Crystal record: KInClBr (P4mm)

This crystal was modelled from TlInClBr (P4mm; itself made from TlBr by substitution) by replacing Tl by K.

The geometry is from PBEsol (VASP, 450 eV cutoff) under symmetry constraints. Single-point runs followed with G0W0@PBE (ABINIT). Values from the machine-learned potential MACE-MPA-0 follow a separate relaxation.

Computing times, on virtual CPUs of a shared server
Method | k-points | One run
PBEsol (VASP) | 7×7×4 | not given
r2SCAN (VASP) | 7×7×4 | not given
HSE06@PBE (GPAW) | 4×4×2 | 54 s on 2 CPUs
G0W0@PBE (ABINIT) | 3×3×2 | not given
MACE-MPA-0 | n/a | under 1 s on 1 CPU
One run is the wall time to compute the 4-atom cell from scratch, at fixed geometry with those k-points, plus any analysis of its bands, orbitals and charges, which differs between methods.

A machine-learned potential finds that this structure, once disturbed, distorts and gains at least 11 meV per atom. The G0W0@PBE k-mesh misses a band edge, which was reached by a step of 0.64 eV along the PBEsol bands. The formation energy's elemental references include the Br2 molecule. In PBEsol, the valence edge lies off the points of symmetry and was only roughly located, which at times puts the hole mass 10% or more off.

{"space_group": "P4mm (No. 99)", "abc_angstrom": [3.817, 3.817, 7.71], "angles": [90, 90, 90], "sites": [["Cl", "1b", 0.5, 0.5, 0.761], ["Br", "1b", 0.5, 0.5, 0.2536], ["In", "1a", 0, 0, 0.5034], ["K", "1a", 0, 0, 0.982]]}

At 0 K, PBEsol finds a vibration that is very soft or unstable.

Property | Method and value
Band gap (eV) | PBEsol gives 2.39, G0W0@PBE gives 4.01
Formation energy (eV/atom) | PBEsol gives −1.287, MACE-MPA-0 gives −1.357
Volume per atom (Å³) | PBEsol gives 28.09, MACE-MPA-0 gives 30.95
Harmonic-mean electron mass (m_e) | PBEsol gives 0.331
Harmonic-mean hole mass (m_e) | PBEsol gives 1.07
Highest TO phonon at Γ (cm⁻¹) | PBEsol gives 138, MACE-MPA-0 gives 127

In PBEsol the gap is indirect; the valence edge is mainly Br p, In s and Cl p.